Relaxed structures: GeSi5N8

A uniaxial stress strained GeSi5N8 along [010]. Positive strain is tensile. Indices refer to the conventional cell of the ordered crystal (Pm). On the hexagonal axes of the simpler crystal in which Si and Ge aren't told apart, [010] is of the type <0001>. The atoms and the rest of the lattice relaxed, so that the only stress is the imposed one.

GeSi5N8 (Pm), -1% uniaxial strain along [010], relaxed in r2SCAN (VASP):
{"group": "Pm", "cell": {"a": 7.673, "b": 2.906, "c": 7.698, "beta": 119.82}, "sites": [["Ge", "1a", 0.2305, 0, 0.8257], ["N", "1a", 0.3345, 0, 0.3048], ["N", "1a", 0.3373, 0, 0.6605], ["N", "1a", 0.6994, 0, 0.0297], ["N", "1a", 0.9583, 0, 0.6592], ["N", "1b", 0.0302, 0.5, 0.328], ["N", "1b", 0.3022, 0.5, 0.9826], ["N", "1b", 0.6663, 0.5, 0.332], ["N", "1b", 0.6718, 0.5, 0.7019], ["Si", "1a", 0.1753, 0, 0.4044], ["Si", "1a", 0.5963, 0, 0.7695], ["Si", "1b", 0.4098, 0.5, 0.2378], ["Si", "1b", 0.7687, 0.5, 0.1748], ["Si", "1b", 0.8194, 0.5, 0.5892]]}

GeSi5N8 (Pm), -1% uniaxial strain along [010], relaxed in PBEsol (VASP):
{"group": "Pm", "cell": {"a": 7.693, "b": 2.909, "c": 7.717, "beta": 119.8}, "sites": [["Ge", "1a", 0.2323, 0, 0.8273], ["N", "1a", 0.3343, 0, 0.3063], ["N", "1a", 0.337, 0, 0.6607], ["N", "1a", 0.698, 0, 0.028], ["N", "1a", 0.9605, 0, 0.6594], ["N", "1b", 0.0285, 0.5, 0.3275], ["N", "1b", 0.3032, 0.5, 0.9839], ["N", "1b", 0.6664, 0.5, 0.332], ["N", "1b", 0.672, 0.5, 0.7005], ["Si", "1a", 0.1738, 0, 0.4048], ["Si", "1a", 0.5957, 0, 0.7676], ["Si", "1b", 0.4102, 0.5, 0.2396], ["Si", "1b", 0.767, 0.5, 0.1733], ["Si", "1b", 0.8211, 0.5, 0.5889]]}

GeSi5N8 (Pm), +1% uniaxial strain along [010], relaxed in r2SCAN (VASP):
{"group": "Pm", "cell": {"a": 7.645, "b": 2.964, "c": 7.67, "beta": 119.8}, "sites": [["Ge", "1a", 0.2297, 0, 0.8262], ["N", "1a", 0.3345, 0, 0.3028], ["N", "1a", 0.3373, 0, 0.6606], ["N", "1a", 0.7014, 0, 0.0316], ["N", "1a", 0.9561, 0, 0.6589], ["N", "1b", 0.0322, 0.5, 0.3282], ["N", "1b", 0.3001, 0.5, 0.9806], ["N", "1b", 0.6663, 0.5, 0.3319], ["N", "1b", 0.6717, 0.5, 0.7037], ["Si", "1a", 0.1753, 0, 0.4036], ["Si", "1a", 0.5973, 0, 0.7703], ["Si", "1b", 0.4089, 0.5, 0.237], ["Si", "1b", 0.7697, 0.5, 0.1747], ["Si", "1b", 0.8196, 0.5, 0.59]]}

GeSi5N8 (Pm), +1% uniaxial strain along [010], relaxed in PBEsol (VASP):
{"group": "Pm", "cell": {"a": 7.663, "b": 2.968, "c": 7.686, "beta": 119.77}, "sites": [["Ge", "1a", 0.2315, 0, 0.8279], ["N", "1a", 0.3344, 0, 0.3044], ["N", "1a", 0.337, 0, 0.6609], ["N", "1a", 0.7001, 0, 0.0299], ["N", "1a", 0.9583, 0, 0.6591], ["N", "1b", 0.0306, 0.5, 0.3276], ["N", "1b", 0.3009, 0.5, 0.982], ["N", "1b", 0.6664, 0.5, 0.3318], ["N", "1b", 0.6718, 0.5, 0.7022], ["Si", "1a", 0.1737, 0, 0.404], ["Si", "1a", 0.5967, 0, 0.7683], ["Si", "1b", 0.4093, 0.5, 0.2389], ["Si", "1b", 0.768, 0.5, 0.1731], ["Si", "1b", 0.8213, 0.5, 0.5898]]}

GeSi5N8 (Pm), +2% uniaxial strain along [010], relaxed in r2SCAN (VASP):
{"group": "Pm", "cell": {"a": 7.63, "b": 2.994, "c": 7.655, "beta": 119.79}, "sites": [["Ge", "1a", 0.2293, 0, 0.8264], ["N", "1a", 0.3345, 0, 0.3018], ["N", "1a", 0.3374, 0, 0.6606], ["N", "1a", 0.7024, 0, 0.0325], ["N", "1a", 0.9551, 0, 0.6588], ["N", "1b", 0.0332, 0.5, 0.3282], ["N", "1b", 0.299, 0.5, 0.9796], ["N", "1b", 0.6663, 0.5, 0.3318], ["N", "1b", 0.6716, 0.5, 0.7046], ["Si", "1a", 0.1754, 0, 0.4032], ["Si", "1a", 0.5978, 0, 0.7707], ["Si", "1b", 0.4084, 0.5, 0.2366], ["Si", "1b", 0.7702, 0.5, 0.1747], ["Si", "1b", 0.8196, 0.5, 0.5905]]}

GeSi5N8 (Pm), +2% uniaxial strain along [010], relaxed in PBEsol (VASP):
{"group": "Pm", "cell": {"a": 7.647, "b": 2.997, "c": 7.67, "beta": 119.75}, "sites": [["Ge", "1a", 0.231, 0, 0.8282], ["N", "1a", 0.3345, 0, 0.3034], ["N", "1a", 0.337, 0, 0.661], ["N", "1a", 0.7012, 0, 0.0308], ["N", "1a", 0.9572, 0, 0.659], ["N", "1b", 0.0316, 0.5, 0.3277], ["N", "1b", 0.2997, 0.5, 0.981], ["N", "1b", 0.6664, 0.5, 0.3318], ["N", "1b", 0.6717, 0.5, 0.7031], ["Si", "1a", 0.1737, 0, 0.4037], ["Si", "1a", 0.5972, 0, 0.7687], ["Si", "1b", 0.4088, 0.5, 0.2386], ["Si", "1b", 0.7685, 0.5, 0.173], ["Si", "1b", 0.8213, 0.5, 0.5902]]}

GeSi5N8 (Pm), +2% uniaxial strain along [010], other dimensions held, relaxed in r2SCAN (VASP):
{"group": "Pm", "cell": {"a": 7.664, "b": 2.994, "c": 7.681, "beta": 119.79}, "sites": [["Ge", "1a", 0.2289, 0, 0.8258], ["N", "1a", 0.3346, 0, 0.3016], ["N", "1a", 0.3373, 0, 0.6605], ["N", "1a", 0.7024, 0, 0.0326], ["N", "1a", 0.9549, 0, 0.6592], ["N", "1b", 0.0333, 0.5, 0.3283], ["N", "1b", 0.2994, 0.5, 0.9794], ["N", "1b", 0.6664, 0.5, 0.332], ["N", "1b", 0.6712, 0.5, 0.7044], ["Si", "1a", 0.1759, 0, 0.4031], ["Si", "1a", 0.5974, 0, 0.7709], ["Si", "1b", 0.4087, 0.5, 0.2362], ["Si", "1b", 0.7706, 0.5, 0.1752], ["Si", "1b", 0.8191, 0.5, 0.5906]]}

GeSi5N8 (Pm), +2% uniaxial strain along [010], other dimensions held, relaxed in PBEsol (VASP):
{"group": "Pm", "cell": {"a": 7.678, "b": 2.997, "c": 7.701, "beta": 119.78}, "sites": [["Ge", "1a", 0.2306, 0, 0.8275], ["N", "1a", 0.3344, 0, 0.303], ["N", "1a", 0.337, 0, 0.6609], ["N", "1a", 0.7013, 0, 0.0311], ["N", "1a", 0.9569, 0, 0.6592], ["N", "1b", 0.0318, 0.5, 0.3279], ["N", "1b", 0.3001, 0.5, 0.9807], ["N", "1b", 0.6664, 0.5, 0.3319], ["N", "1b", 0.6716, 0.5, 0.7032], ["Si", "1a", 0.1743, 0, 0.4037], ["Si", "1a", 0.5971, 0, 0.7692], ["Si", "1b", 0.4089, 0.5, 0.2379], ["Si", "1b", 0.7689, 0.5, 0.1736], ["Si", "1b", 0.8207, 0.5, 0.5902]]}
